Relaxed structures from a DFT study of P on Si's site in Si3N4 (P31c)

They can include metastable forms and reference structures, such as a clean host or a free molecule. Learned potentials proposed many of the starting structures, and made any amorphous part.

A periodic cell (N48PSi35, charge -2, atomic moments summing to 0.6 μB), relaxed in r2SCAN:
84
Lattice="3.8763 -6.7139 5.6197 -7.7525 0 5.6197 -3.8763 -6.7139 -5.6197" pbc="T T T"
N -3.864 -6.718 -3.971
N -2.651 -8.837 -2.607
N -6.322 -6.688 -2.591
N -2.631 -4.614 -2.59
N -1.615 -11.127 -1.295
N -5.063 -9.306 -1.308
N -8.773 -6.409 -1.281
N -5.563 -4.395 -1.276
N -1.166 -2.617 -1.279
N -3.886 -6.723 -1.169
N -1.042 -6.407 -1.243
Si -5.502 -6.134 -1.157
Si -3.54 -8.445 -1.125
Si -2.583 -5.607 -1.149
Si -1.418 -9.962 0.011
Si -6.187 -9.67 -0.045
Si -7.98 -7.283 -0.008
Si -0.254 -7.306 0.04
Si -5.249 -3.23 -0.025
Si -2.321 -2.872 -0.009
N -2.669 -8.91 0.179
N -6.367 -6.726 0.205
N -2.71 -4.547 0.198
N -1.152 -10.812 1.54
N -5.609 -9.043 1.514
N -8.789 -7.022 1.524
N -5.071 -3.978 1.528
N -1.674 -2.306 1.512
Si 0.307 -11.73 1.643
Si -10.311 -7.846 1.641
Si -5.545 -7.291 1.628
N -0.855 -6.992 1.615
Si -3.64 -4.919 1.628
N -4.04 -6.551 1.662
Si -1.607 -0.582 1.658
P -2.455 -7.363 2.262
N -3.87 -11.184 2.495
N -7.768 -4.488 2.506
N 0.038 -4.43 2.503
Si -4.082 -12.865 2.816
Si -2.305 -10.498 2.797
Si -5.236 -10.158 2.785
Si -8.003 -6.181 2.831
Si -6.204 -3.812 2.81
Si 1.618 -3.799 2.821
Si -9.114 -3.45 2.813
Si -1.348 -3.427 2.806
Si -0.092 -6.107 2.85
N -6.495 -11.344 2.986
N -6.389 -6.743 3.044
N 1.515 -6.682 3.042
N -2.674 -4.507 2.989
N -6.552 -2.131 3.048
N -2.67 -8.868 3.172
Si -2.538 -5.778 4.199
N -5.595 -4.422 4.329
Si -6.424 -12.304 4.435
N -5.075 -9.388 4.352
N -0.862 -6.276 4.41
Si -5.541 -6.165 4.449
Si -3.628 -8.466 4.53
N -3.952 -6.774 4.526
Si 2.303 -6.122 4.465
Si -7.439 -1.71 4.464
N -7.765 -8.976 5.315
N -0.009 -8.909 5.293
N -3.886 -2.254 5.286
Si -6.216 -9.624 5.626
Si -0.173 -7.215 5.64
Si -5.222 -3.298 5.605
N -2.692 -4.648 5.724
N -6.537 -11.314 5.84
N -6.343 -6.759 5.839
N -6.505 -2.132 5.837
N -2.665 -8.832 5.89
N 1.478 -6.736 5.85
N -5.013 -4.103 7.137
N -5.571 -9.041 7.152
Si -5.493 -7.299 7.249
N -1 -7.033 7.172
Si -3.531 -5.036 7.183
Si -2.542 -7.832 7.285
N -3.861 -6.73 7.275
N -3.839 -6.727 10.097

A periodic cell (N48PSi35, atomic moments summing to 0.5 μB), relaxed in r2SCAN:
84
Lattice="3.8763 -6.7139 5.6197 -7.7525 0 5.6197 -3.8763 -6.7139 -5.6197" pbc="T T T"
N -3.874 -6.715 -3.968
N -6.334 -6.69 -2.597
N -2.629 -4.595 -2.594
N -2.657 -8.834 -2.539
N -8.795 -6.423 -1.289
N -1.024 -6.405 -1.294
N -5.584 -4.399 -1.284
N -1.159 -2.619 -1.276
N -1.725 -11.084 -1.232
N -5.009 -9.34 -1.25
N -3.884 -6.698 -1.172
Si -5.516 -6.135 -1.168
Si -2.559 -5.589 -1.172
Si -3.547 -8.39 -1.092
Si -0.195 -7.282 -0.052
Si -1.371 -9.939 0.045
Si -6.192 -9.63 -0.009
Si -7.994 -7.283 -0.013
Si -5.23 -3.276 -0.009
Si -2.3 -2.889 0.004
N -6.358 -6.746 0.199
N -2.663 -4.577 0.216
N -2.598 -8.699 0.348
N -1.156 -10.811 1.538
N -5.589 -9.044 1.525
N -8.784 -7.027 1.527
N -0.957 -7.044 1.502
N -5.042 -4.092 1.528
N -1.686 -2.313 1.539
Si 0.318 -11.73 1.64
Si -5.53 -7.311 1.612
N -3.906 -6.714 1.56
Si -3.57 -5 1.634
Si -1.625 -0.581 1.646
Si -10.314 -7.841 1.668
P -2.504 -7.667 1.842
N -3.896 -11.214 2.471
N -7.755 -4.47 2.486
N 0.008 -4.46 2.495
Si -4.108 -12.897 2.803
Si -2.324 -10.576 2.79
Si -5.237 -10.169 2.797
Si -7.973 -6.158 2.791
Si -0.199 -6.145 2.809
Si -6.184 -3.821 2.809
Si 1.577 -3.807 2.834
Si -9.104 -3.436 2.809
Si -1.342 -3.43 2.823
N -6.516 -11.324 3.019
N -2.703 -8.887 2.997
N -6.329 -6.691 3.006
N 1.442 -6.667 3.022
N -2.63 -4.588 3.017
N -6.551 -2.135 3.031
N -5.036 -9.356 4.333
N -0.992 -6.401 4.343
N -5.57 -4.404 4.339
Si -6.44 -12.308 4.447
N -3.879 -6.735 4.425
Si -5.498 -6.139 4.43
Si -2.55 -5.63 4.406
Si -3.574 -8.433 4.451
Si 2.243 -6.113 4.465
Si -7.442 -1.696 4.461
N -7.747 -8.968 5.28
N 0.001 -8.958 5.303
N -3.886 -2.254 5.295
Si -6.179 -9.618 5.614
Si -0.211 -7.269 5.619
Si -5.237 -3.284 5.625
N -6.535 -11.301 5.839
N -2.634 -8.836 5.831
N -6.314 -6.745 5.814
N 1.43 -6.746 5.84
N -2.683 -4.606 5.807
N -6.513 -2.117 5.854
N -5.575 -9.027 7.148
N -1.028 -7.041 7.146
Si -3.565 -5.022 7.245
N -5.037 -4.092 7.166
Si -2.563 -7.844 7.257
Si -5.507 -7.292 7.253
N -3.876 -6.723 7.253
N -3.884 -6.707 10.078

A periodic cell (N48PSi35, charge -4, atomic moments summing to 0.5 μB), relaxed in r2SCAN:
84
Lattice="3.8763 -6.7139 5.6197 -7.7525 0 5.6197 -3.8763 -6.7139 -5.6197" pbc="T T T"
N -3.885 -6.707 -3.972
N -2.672 -8.816 -2.569
N -6.325 -6.701 -2.587
N -2.58 -4.622 -2.611
N -5.069 -9.311 -1.287
N -8.769 -6.442 -1.284
N -5.557 -4.398 -1.253
N -1.114 -2.674 -1.302
N -1.685 -11.052 -1.205
N -3.899 -6.684 -1.193
N -1.058 -6.416 -1.248
Si -3.602 -8.387 -1.147
Si -5.527 -6.13 -1.133
Si -2.55 -5.587 -1.141
Si -5.155 -3.156 -0.073
Si -6.225 -9.65 -0.007
Si -7.975 -7.316 0.001
Si -0.131 -7.22 0.03
Si -2.297 -2.884 -0.049
Si -1.4 -9.874 0.103
N -6.347 -6.807 0.206
N -2.68 -4.542 0.194
N -2.732 -8.74 0.278
N -5.73 -9.158 1.536
P -3.245 -7.489 1.55
N -8.835 -7.039 1.495
N -0.782 -6.993 1.522
N -4.787 -3.588 1.499
N -1.687 -2.304 1.505
Si 0.32 -11.715 1.649
N -1.16 -10.803 1.566
Si -10.338 -7.847 1.629
Si -1.631 -0.573 1.641
Si -5.499 -7.326 1.735
Si -3.627 -4.971 1.679
N -5.019 -5.722 2.386
N -3.876 -11.228 2.493
N -7.67 -4.595 2.45
N 0.05 -4.425 2.529
Si -5.991 -4.026 2.698
Si -4.092 -12.905 2.798
Si -2.321 -10.505 2.83
Si -5.244 -10.187 2.796
Si -7.99 -6.295 2.84
Si -0.146 -6.156 2.756
Si -8.993 -3.506 2.771
Si -1.337 -3.44 2.802
Si 1.607 -3.792 2.858
N -6.495 -11.382 3.028
N -2.677 -8.885 3.031
N 1.534 -6.619 3.02
N -2.586 -4.583 3.022
N -6.552 -2.216 2.995
N -6.6 -7.181 3.167
Si -5.448 -6.196 4.175
N -5.033 -9.397 4.347
N -0.948 -6.342 4.328
Si -3.547 -8.455 4.404
N -3.807 -6.772 4.44
Si -2.528 -5.637 4.392
N -5.612 -4.425 4.385
Si -7.407 -1.752 4.406
Si -6.417 -12.334 4.462
Si 2.297 -6.089 4.461
N 0.075 -8.866 5.111
N -7.765 -8.949 5.342
N -3.925 -2.285 5.276
Si -6.193 -9.591 5.617
Si -0.179 -7.227 5.571
Si -5.271 -3.327 5.624
N -6.191 -6.776 5.735
N -6.544 -11.301 5.834
N -2.611 -8.807 5.79
N 1.458 -6.696 5.839
N -2.683 -4.634 5.796
N -6.537 -2.144 5.846
N -5.52 -9.054 7.149
N -0.987 -7.056 7.128
Si -5.474 -7.287 7.207
Si -3.544 -5.049 7.241
N -5.005 -4.082 7.193
Si -2.526 -7.903 7.255
N -3.826 -6.748 7.265
N -3.846 -6.742 10.097

A periodic cell (N48PSi35, charge -2, atomic moments summing to 0.6 μB), relaxed in r2SCAN:
84
Lattice="3.8763 -6.7139 5.6197 -7.7525 0 5.6197 -3.8763 -6.7139 -5.6197" pbc="T T T"
N -3.89 -6.717 -3.978
N -2.701 -8.868 -2.608
N -6.357 -6.705 -2.591
N -2.606 -4.699 -2.493
N -5.045 -9.391 -1.274
N -8.803 -6.417 -1.289
N -0.919 -6.418 -1.258
N -5.578 -4.412 -1.255
N -1.176 -2.605 -1.259
N -1.727 -11.075 -1.231
Si -3.6 -8.443 -1.177
N -3.938 -6.769 -1.219
Si -5.525 -6.137 -1.169
Si -2.498 -5.817 -0.833
Si -0.049 -7.317 -0.056
Si -6.2 -9.624 0
Si -8.015 -7.281 -0.013
Si -5.259 -3.237 -0.023
Si -2.341 -2.861 0.001
Si -1.349 -9.932 0.059
N -2.632 -8.758 0.221
N -6.401 -6.746 0.19
N -2.731 -4.498 0.263
P -2.437 -7.245 1.13
N -5.611 -9.029 1.528
N -0.667 -7.228 1.524
N -8.798 -7.028 1.536
N -1.703 -2.301 1.538
N -1.134 -10.793 1.562
Si -10.333 -7.835 1.649
Si -5.58 -7.293 1.618
N -4.077 -6.585 1.572
N -5.076 -3.974 1.553
Si 0.334 -11.729 1.725
Si -3.655 -4.937 1.663
Si -1.639 -0.569 1.655
N -3.873 -11.188 2.486
N -7.767 -4.453 2.5
N -0.012 -4.498 2.474
Si -4.103 -12.86 2.806
Si -2.307 -10.456 2.83
Si -5.199 -10.13 2.817
Si -0.161 -6.214 2.789
Si -7.992 -6.137 2.81
Si -6.215 -3.782 2.819
Si 1.556 -3.837 2.823
Si -1.366 -3.46 2.791
Si -9.16 -3.486 2.863
N -6.501 -11.301 3.038
N -6.362 -6.697 3.019
N 1.499 -6.641 3.039
N -2.671 -4.57 3.034
N -2.658 -8.854 3.06
N -6.558 -2.102 3.05
N -0.994 -6.369 4.325
N -5.583 -4.397 4.335
N -5.03 -9.337 4.36
Si -3.525 -8.419 4.393
N -3.847 -6.706 4.41
Si -5.459 -6.138 4.394
Si -2.548 -5.6 4.418
Si -6.435 -12.289 4.47
Si 2.258 -6.092 4.485
Si -7.462 -1.681 4.461
N -7.707 -9.005 5.235
N -0.023 -8.91 5.289
N -3.9 -2.257 5.298
Si -6.153 -9.638 5.639
Si -0.227 -7.235 5.612
Si -5.247 -3.286 5.624
N -6.191 -6.774 5.79
N 1.42 -6.722 5.846
N -2.676 -4.597 5.829
N -6.52 -2.114 5.838
N -6.508 -11.32 5.887
N -2.655 -8.8 5.852
N -1.029 -7.004 7.146
N -5.59 -9.048 7.194
N -5.037 -4.092 7.166
Si -2.555 -7.827 7.264
Si -5.478 -7.31 7.27
N -3.857 -6.707 7.284
Si -3.554 -5.011 7.269
N -3.877 -6.691 10.101

A periodic cell (N48PSi35, charge -2, atomic moments summing to 0.6 μB), relaxed in r2SCAN:
84
Lattice="3.8763 -6.7139 5.6197 -7.7525 0 5.6197 -3.8763 -6.7139 -5.6197" pbc="T T T"
N -3.862 -6.726 -3.965
N -2.67 -8.855 -2.604
N -6.322 -6.688 -2.591
N -2.628 -4.629 -2.582
N -1.593 -11.133 -1.302
N -5.07 -9.3 -1.315
N -8.779 -6.412 -1.292
N -5.571 -4.38 -1.293
N -1.165 -2.627 -1.281
N -1.054 -6.418 -1.215
Si -5.512 -6.128 -1.153
Si -3.545 -8.457 -1.111
N -3.896 -6.733 -1.148
Si -2.592 -5.618 -1.132
Si -6.196 -9.67 -0.057
Si -1.406 -9.967 -0.002
Si -8.001 -7.29 -0.013
Si -0.217 -7.327 0.038
Si -5.243 -3.225 -0.036
Si -2.316 -2.884 -0.007
N -2.691 -8.968 0.183
N -6.396 -6.726 0.196
N -2.712 -4.558 0.213
N -1.135 -10.813 1.529
N -5.631 -9.047 1.503
N -8.802 -7.035 1.528
N -5.077 -3.961 1.517
N -1.664 -2.313 1.508
Si 0.317 -11.74 1.643
Si -10.32 -7.863 1.642
Si -5.588 -7.295 1.629
Si -3.661 -4.934 1.64
N -0.749 -7.143 1.663
N -4.127 -6.529 1.693
Si -1.606 -0.586 1.662
P -2.397 -7.347 2.239
N -3.868 -11.179 2.482
N -7.774 -4.505 2.508
N 0.03 -4.461 2.506
Si -4.08 -12.863 2.812
Si -2.301 -10.492 2.765
Si -5.241 -10.161 2.768
Si -8.024 -6.197 2.847
Si -6.212 -3.817 2.797
Si 1.613 -3.816 2.82
Si -9.114 -3.46 2.813
Si -1.35 -3.433 2.805
Si -0.076 -6.142 2.867
N -6.494 -11.349 2.979
N -2.687 -4.496 2.993
N -6.566 -2.138 3.031
N -2.66 -8.832 3.099
N -6.427 -6.78 3.061
N 1.538 -6.686 3.054
Si -2.534 -5.749 4.214
N -5.056 -9.387 4.335
N -5.596 -4.427 4.312
Si -6.424 -12.307 4.43
N -0.862 -6.283 4.417
Si -5.538 -6.169 4.427
Si -3.616 -8.447 4.491
N -3.941 -6.763 4.508
Si 2.319 -6.123 4.472
Si -7.438 -1.72 4.459
N -7.752 -8.99 5.282
N 0.003 -8.911 5.289
N -3.897 -2.26 5.28
Si -6.199 -9.632 5.614
Si -0.167 -7.22 5.645
Si -5.227 -3.309 5.597
N -2.691 -4.652 5.719
N -6.524 -11.321 5.839
N -6.325 -6.756 5.833
N -6.505 -2.143 5.832
N -2.652 -8.815 5.852
N 1.484 -6.737 5.854
N -5.567 -9.05 7.147
N -5.022 -4.114 7.13
Si -5.491 -7.307 7.249
N -0.999 -7.035 7.172
Si -3.536 -5.039 7.179
Si -2.541 -7.836 7.269
N -3.858 -6.734 7.269
N -3.83 -6.737 10.101

A periodic cell (N48PSi35, charge -5), relaxed in r2SCAN:
84
Lattice="3.8763 -6.7139 5.6197 -7.7525 0 5.6197 -3.8763 -6.7139 -5.6197" pbc="T T T"
N -3.871 -6.687 -4.019
N -2.556 -4.601 -2.65
N -2.649 -8.8 -2.596
N -6.317 -6.7 -2.612
N -5.064 -9.29 -1.319
N -3.866 -6.692 -1.3
N -8.762 -6.415 -1.314
N -1.044 -6.393 -1.278
N -1.109 -2.637 -1.331
N -1.676 -11.02 -1.211
Si -3.581 -8.381 -1.171
Si -2.543 -5.569 -1.181
N -5.489 -4.485 -1.241
Si -5.492 -6.175 -1.15
Si -2.302 -2.86 -0.077
Si -6.216 -9.625 -0.034
Si -7.982 -7.298 -0.029
Si -0.12 -7.189 0.008
Si -1.406 -9.833 0.118
N -2.649 -4.516 0.148
N -6.364 -6.801 0.178
N -2.739 -8.703 0.266
N -4.8 -3.613 1.411
N -1.14 -10.804 1.548
N -5.714 -9.137 1.507
P -3.347 -7.353 1.463
N -8.83 -7.009 1.468
N -0.762 -6.926 1.486
N -1.67 -2.284 1.475
Si 0.341 -11.695 1.613
Si -10.328 -7.826 1.612
Si -3.635 -4.982 1.608
Si -1.617 -0.554 1.613
Si -5.505 -7.292 1.685
N -5.013 -5.703 2.418
N -7.651 -4.569 2.43
N -3.83 -11.175 2.496
N 0.064 -4.394 2.513
Si -0.137 -6.125 2.737
Si -5.96 -4.013 2.666
Si -8.974 -3.481 2.745
Si -4.067 -12.858 2.778
Si -5.217 -10.15 2.776
Si -7.974 -6.273 2.816
Si 1.622 -3.77 2.845
Si -1.337 -3.425 2.77
Si -2.24 -10.515 2.888
N -6.469 -11.348 2.999
N 1.547 -6.585 3.001
N -2.587 -4.568 2.974
N -6.509 -2.188 3.016
N -6.598 -7.178 3.138
N -2.34 -8.971 3.36
Si -5.423 -6.189 4.151
N -5.003 -9.352 4.313
N -0.928 -6.294 4.316
Si -6.404 -12.301 4.433
Si -3.476 -8.436 4.415
Si 2.308 -6.057 4.446
Si -2.521 -5.613 4.356
N -5.612 -4.41 4.374
Si -7.397 -1.727 4.397
N -3.782 -6.753 4.45
N 0.077 -8.832 5.104
N -7.759 -8.923 5.337
N -3.924 -2.267 5.254
Si -1.334 -9.826 5.447
Si -6.171 -9.549 5.583
Si -0.174 -7.199 5.554
Si -5.267 -3.313 5.604
N -6.17 -6.769 5.707
N -6.521 -11.266 5.801
N 1.467 -6.67 5.82
N -2.675 -4.606 5.767
N -6.531 -2.126 5.836
N -2.661 -8.801 5.879
N -5.508 -9.025 7.129
N -0.977 -7.01 7.115
Si -5.458 -7.259 7.189
Si -3.527 -5.02 7.217
N -4.992 -4.061 7.177
Si -2.51 -7.872 7.281
N -3.813 -6.713 7.275
N -3.833 -6.711 10.079

A periodic cell (N48PSi35, charge -5), relaxed in r2SCAN:
84
Lattice="3.8763 -6.7139 5.6197 -7.7525 0 5.6197 -3.8763 -6.7139 -5.6197" pbc="T T T"
N -3.898 -6.739 -3.985
N -2.674 -8.857 -2.569
N -6.348 -6.763 -2.591
N -2.589 -4.658 -2.619
N -5.095 -9.346 -1.296
N -8.784 -6.456 -1.29
N -1.071 -6.446 -1.251
N -1.142 -2.691 -1.302
N -1.693 -11.076 -1.197
N -3.884 -6.767 -1.249
N -5.493 -4.584 -1.232
Si -3.603 -8.453 -1.139
Si -5.514 -6.258 -1.129
Si -2.573 -5.629 -1.149
Si -2.344 -2.912 -0.05
Si -6.255 -9.672 -0.015
Si -8.011 -7.348 -0.007
Si -0.143 -7.244 0.031
Si -1.423 -9.896 0.129
N -6.388 -6.87 0.2
N -2.682 -4.574 0.177
N -2.769 -8.8 0.295
N -4.872 -3.662 1.369
N -5.767 -9.19 1.531
P -3.366 -7.457 1.517
N -8.858 -7.061 1.492
N -0.778 -7 1.516
N -1.696 -2.334 1.495
Si 0.318 -11.747 1.639
N -1.161 -10.852 1.568
Si -10.356 -7.88 1.641
Si -3.69 -4.988 1.625
Si -1.646 -0.606 1.635
Si -5.538 -7.35 1.71
N -5.037 -5.753 2.418
N -3.848 -11.201 2.521
N -7.69 -4.614 2.451
N 0.032 -4.448 2.534
Si -6 -4.043 2.661
Si -4.09 -12.896 2.801
Si -5.253 -10.194 2.797
Si -8.005 -6.316 2.84
Si -0.165 -6.181 2.763
Si -9.013 -3.53 2.774
Si -1.366 -3.474 2.788
Si -2.244 -10.593 2.921
Si 1.593 -3.827 2.862
N -6.494 -11.398 3.023
N 1.518 -6.636 3.027
N -2.627 -4.606 2.992
N -6.537 -2.23 3.053
N -6.626 -7.217 3.159
N -2.248 -9.086 3.577
Si -5.455 -6.226 4.163
N -5.026 -9.395 4.33
N -0.96 -6.335 4.341
Si -2.552 -5.651 4.376
N -5.641 -4.453 4.376
Si -7.431 -1.78 4.43
Si -6.429 -12.351 4.458
Si -3.511 -8.467 4.461
N -3.812 -6.788 4.462
Si 2.283 -6.109 4.468
N 0.054 -8.864 5.133
N -7.781 -8.977 5.348
N -3.961 -2.316 5.265
Si -1.424 -9.823 5.36
Si -6.194 -9.598 5.607
Si -0.2 -7.238 5.583
Si -5.3 -3.362 5.617
N -6.194 -6.815 5.725
N -6.543 -11.317 5.826
N 1.44 -6.705 5.848
N -2.708 -4.652 5.788
N -2.738 -8.832 5.944
N -6.563 -2.179 5.866
N -1.009 -7.041 7.143
N -5.547 -9.072 7.157
Si -5.489 -7.304 7.213
Si -3.558 -5.063 7.24
N -5.023 -4.107 7.193
Si -2.543 -7.906 7.323
N -3.849 -6.75 7.31
N -3.859 -6.761 10.11

A periodic cell (N48PSi35, charge -3), relaxed in r2SCAN:
84
Lattice="3.8763 -6.7139 5.6197 -7.7525 0 5.6197 -3.8763 -6.7139 -5.6197" pbc="T T T"
N -3.864 -6.69 -3.951
N -2.66 -8.804 -2.576
N -6.299 -6.652 -2.6
N -2.577 -4.609 -2.596
N -5.051 -9.29 -1.293
N -8.748 -6.415 -1.298
N -5.561 -4.34 -1.278
N -1.105 -2.667 -1.304
N -1.648 -11.05 -1.241
N -1.034 -6.39 -1.249
Si -3.582 -8.388 -1.15
N -3.881 -6.674 -1.076
Si -5.519 -6.094 -1.134
Si -2.531 -5.572 -1.119
Si -5.142 -3.103 -0.089
Si -2.284 -2.855 -0.054
Si -1.344 -9.89 0.05
Si -6.228 -9.635 -0.032
Si -7.963 -7.304 -0.018
Si -0.087 -7.219 0.003
N -6.333 -6.804 0.185
N -2.704 -4.52 0.218
N -2.702 -8.808 0.259
N -1.133 -10.777 1.545
N -5.763 -9.142 1.522
N -8.814 -7.029 1.485
N -0.692 -7.049 1.519
N -4.799 -3.454 1.519
N -1.67 -2.276 1.496
Si 0.345 -11.7 1.649
Si -10.319 -7.835 1.621
P -3.088 -7.696 1.603
Si -1.613 -0.545 1.632
Si -5.484 -7.315 1.711
Si -3.646 -4.776 1.708
N -4.968 -5.692 2.234
N -7.673 -4.565 2.425
N -3.871 -11.191 2.468
N 0.065 -4.416 2.504
Si -0.109 -6.151 2.737
Si -6.023 -3.954 2.677
Si -4.076 -12.876 2.783
Si -2.314 -10.491 2.779
Si -5.262 -10.175 2.771
Si -7.981 -6.262 2.822
Si 1.625 -3.784 2.832
Si -8.997 -3.482 2.765
Si -1.298 -3.407 2.792
N -2.724 -8.816 2.927
N -6.492 -11.374 3.014
N 1.565 -6.604 3.006
N -2.572 -4.525 3.02
N -6.573 -2.182 2.971
N -6.559 -7.107 3.14
Si -5.437 -6.155 4.151
N -5.013 -9.382 4.318
N -3.794 -6.735 4.342
N -0.936 -6.326 4.3
N -5.593 -4.4 4.33
Si -3.569 -8.412 4.383
Si 2.322 -6.078 4.444
Si -2.504 -5.604 4.367
Si -7.405 -1.732 4.4
Si -6.4 -12.321 4.451
N 0.093 -8.835 5.095
N -3.92 -2.269 5.239
N -7.728 -8.942 5.285
Si -6.167 -9.586 5.6
Si -0.159 -7.191 5.557
Si -5.26 -3.311 5.595
N -2.598 -8.754 5.733
N -6.154 -6.752 5.703
N -6.521 -11.291 5.829
N 1.478 -6.668 5.828
N -2.672 -4.622 5.775
N -6.525 -2.13 5.832
N -5.511 -9.037 7.131
N -0.972 -7.022 7.11
Si -2.51 -7.87 7.229
Si -5.461 -7.27 7.187
N -3.813 -6.728 7.228
Si -3.537 -5.031 7.219
N -4.997 -4.067 7.161
N -3.827 -6.728 10.094

A periodic cell (N96PSi71, charge +1), relaxed in r2SCAN:
168
Lattice="0 13.4278 0 11.6288 6.7139 0 -3.8763 6.7139 -11.2395" pbc="T T T"
Si 6.419 16.856 -11.233
N -2.678 8.852 -11.029
N 1.244 11.305 -11.025
N -2.481 13.414 -11.012
N 5.295 13.403 -11.021
N 1.204 15.558 -11.021
N -2.632 18.028 -11.024
N 5.125 18.068 -10.971
N 1.437 20.111 -11.019
N 5.097 22.271 -11.023
N -1.695 11.111 -9.711
N 2.842 13.123 -9.709
N -1.166 16.042 -9.71
N 6.597 16.047 -9.707
N 2.192 17.817 -9.71
N -1.023 19.83 -9.707
N 6.656 19.801 -9.704
N 2.721 22.722 -9.714
N 6.06 24.541 -9.705
Si 1.311 12.303 -9.602
Si -1.641 12.842 -9.596
Si 6.124 12.849 -9.599
N -0.013 13.421 -9.596
N 7.755 13.426 -9.595
Si 0.304 15.122 -9.6
Si 8.076 15.121 -9.598
Si -2.559 19.014 -9.598
P 5.193 19.014 -9.611
Si 2.242 19.538 -9.599
N 3.94 20.087 -9.6
Si 4.214 21.849 -9.602
N 3.874 15.672 -8.751
N 7.742 22.365 -8.753
N 0.004 8.949 -8.748
Si -0.217 7.263 -8.435
Si 1.576 9.598 -8.431
Si -1.349 9.984 -8.433
Si 3.651 13.975 -8.433
Si -2.308 16.311 -8.433
Si 5.448 16.299 -8.447
Si 2.513 16.689 -8.433
Si 7.516 20.692 -8.408
Si 6.403 23.419 -8.43
N 5.076 18.043 -8.288
N -2.627 8.825 -8.216
N 1.211 11.286 -8.219
N -2.477 13.434 -8.213
N 5.3 13.463 -8.219
N 1.24 15.538 -8.216
N -2.679 17.997 -8.214
N 1.442 20.167 -8.223
N 5.129 22.244 -8.214
N -1.022 7.018 -6.902
N 2.189 9.031 -6.896
N -1.156 10.805 -6.903
N 6.592 10.804 -6.897
N 2.848 13.738 -6.901
N -1.698 15.736 -6.899
N 6.054 15.759 -6.909
N 2.726 17.523 -6.911
N 6.712 20.435 -6.893
Si 2.241 7.302 -6.784
Si 0.315 11.724 -6.792
Si 8.064 11.726 -6.785
N -0.005 13.425 -6.793
N 7.752 13.431 -6.783
Si -1.637 14.001 -6.788
Si 6.122 14.013 -6.791
Si 1.312 14.546 -6.788
Si 9.074 14.549 -6.789
Si 4.178 18.459 -6.793
N 3.872 20.15 -6.801
Si 5.19 21.269 -6.778
N 3.878 11.194 -5.931
N 0 17.899 -5.94
N 7.757 17.904 -5.938
Si -0.221 6.158 -5.624
Si 2.526 10.16 -5.618
Si 5.447 10.541 -5.617
Si 3.655 12.883 -5.621
Si -1.354 16.865 -5.621
Si 6.406 16.875 -5.627
Si 1.573 17.249 -5.625
Si 9.331 17.251 -5.624
Si 7.533 19.587 -5.613
N 1.423 6.69 -5.405
N 5.083 8.852 -5.4
N 1.246 11.317 -5.406
N 8.997 11.314 -5.397
N 5.302 13.411 -5.405
N 1.205 15.563 -5.406
N 8.959 15.565 -5.406
N 5.13 18.044 -5.431
N 9.171 20.122 -5.401
N -1.162 2.625 -4.081
N -1.026 6.406 -4.091
N 2.714 9.335 -4.087
N 6.064 11.116 -4.084
N 2.848 13.124 -4.089
N 6.59 16.051 -4.099
N 2.192 17.826 -4.095
N 9.938 17.829 -4.089
N 6.725 19.837 -4.087
Si 2.243 6.133 -3.977
N 3.872 6.717 -3.982
Si 4.186 8.419 -3.974
Si 1.316 12.308 -3.981
Si 9.072 12.308 -3.974
Si 6.122 12.851 -3.978
N -0.001 13.43 -3.978
N 7.753 13.429 -3.966
Si 0.311 15.13 -3.979
Si 8.064 15.132 -3.983
Si 5.191 19.026 -3.985
Si 9.999 19.564 -3.978
N -0.004 8.953 -3.122
N 7.752 8.956 -3.121
N 3.876 15.665 -3.125
Si -0.222 7.267 -2.82
Si 7.53 7.266 -2.808
Si 1.569 9.608 -2.811
Si 9.32 9.608 -2.807
Si 6.4 9.986 -2.811
Si 3.654 13.978 -2.813
Si 5.446 16.32 -2.819
Si 2.525 16.7 -2.815
Si 10.277 16.705 -2.812
N 1.416 6.731 -2.59
N 5.119 8.83 -2.589
N 1.205 11.295 -2.594
N 8.971 11.302 -2.569
N 5.299 13.45 -2.591
N 1.244 15.543 -2.594
N 8.993 15.546 -2.595
N 5.079 18.007 -2.604
N 9.176 20.171 -2.593
N 2.711 4.096 -1.282
N 6.72 7.014 -1.279
N 2.182 9.028 -1.278
N 9.917 9.038 -1.261
N 6.605 10.8 -1.265
N 2.853 13.737 -1.275
N 10.591 13.73 -1.283
N 6.06 15.742 -1.285
N 10.466 17.525 -1.278
Si 4.187 5.011 -1.173
N 3.866 6.712 -1.161
Si 2.237 7.295 -1.166
Si 9.995 7.292 -1.165
Si 5.188 7.831 -1.168
Si 0.311 11.728 -1.17
Si 8.051 11.742 -1.171
N -0.003 13.431 -1.166
N 7.749 13.434 -1.151
Si 6.116 14.013 -1.171
Si 1.317 14.548 -1.173
Si 9.066 14.558 -1.179
N -0.008 4.477 -0.309
N 3.878 11.186 -0.31
N 7.75 17.897 -0.303
Si 1.576 3.82 -0.003
Si 7.526 6.161 -0.001
Si 2.52 10.153 -0.002
Si 5.443 10.526 -0.003
Si 3.657 12.874 -0.001
Si 11.401 12.872 -0.027
Si 6.4 16.86 -0.003
Si 9.326 17.255 -0.001
